Tetragonal U2RhCd8 from first principles

This crystal was built from U2RhIn8 (P4/mmm) by replacing In by Cd.

How was it computed?
PBEsol: plane-wave DFT (our DFT code), gave the structure
HSE06: hybrid DFT (our DFT code), at the PBEsol geometry

Computing times, on virtual CPUs of a shared AMD EPYC server
Method | k-points | One run
PBEsol (our DFT code) | 7×7×3 | 70 s on 1 CPU
r2SCAN (VASP) | 7×7×3 | not given
TM (VASP) | 7×7×3 | not given
HSE06 (our DFT code) | 7×7×3 | 3.2 min on 16 CPUs
HISS (our DFT code) | 7×7×3 | 4.1 min on 16 CPUs
One run is the wall time to compute the 11-atom cell from scratch, at fixed geometry with those k-points, plus any analysis of its bands, orbitals and charges, which differs between methods.

The cell's proportions changed by 68% as it relaxed. A machine-learned potential finds that this structure, once disturbed, distorts and gains at least 127 meV per atom. Spin-orbit coupling is left out of the properties listed below, though it is strong in a 5f shell. Spin-orbit coupling splits 5f bands by about 1 eV, so the gaps, masses and densities of states of a method without it are rough. PBEsol: Without a Hubbard U, the 5f levels lie too near the Fermi level, and PBEsol's volumes for magnetic 5f compounds are typically 4 to 5% below the measured ones. HSE06: A partly filled 5f shell can settle in one of several states, which need not be the lowest, nor the same in every cell. HSE06 tends to make a metal's bands too wide and its moments too large, so a GGA is often nearer to measurement. The density of states is a broadened average over interpolated bands, and can be 20% or more from the value at the Fermi level itself.

Where are the atoms?
The crystal is tetragonal (P4/mmm). Its primitive cell in JSON:
{"lattice_angstrom": [[5.381, 0.0, 0.0], [0.0, 5.381, 0.0], [0.0, 0.0, 8.3207]], "species": ["Rh", "Cd", "Cd", "Cd", "Cd", "Cd", "Cd", "Cd", "Cd", "U", "U"], "fractional": [[0.5, 0.5, 0.0], [0.0, 0.5, 0.5], [0.5, 0.0, 0.5], [0.0, 0.5, 0.8441], [0.5, 0.0, 0.8441], [0.0, 0.5, 0.1559], [0.5, 0.0, 0.1559], [0.0, 0.0, 0.6851], [0.0, 0.0, 0.3149], [0.5, 0.5, 0.6496], [0.5, 0.5, 0.3504]]}

What does the calculation predict?
Property | Method and value
Formation energy (eV/atom) | PBEsol gives 0.225
Volume per atom (Å³) | PBEsol gives 21.90
Density of states within 0.4 eV of E_F (states/eV per atom) | PBEsol gives 1.12, HSE06 gives 0.49

It has no band gap in PBEsol, and the states at the Fermi level are mainly U f. It has none in HSE06 or HISS either. The machine-learned potential PET-OMat-S disagrees on the volume per atom, giving 23.78 Å³.

What is known of its stability?
At 0 K, the machine-learned potential PET-OMat-S finds it unstable, with imaginary vibration at the zone centre (down to 61i cm⁻¹). In PBEsol it is unstable against its elements.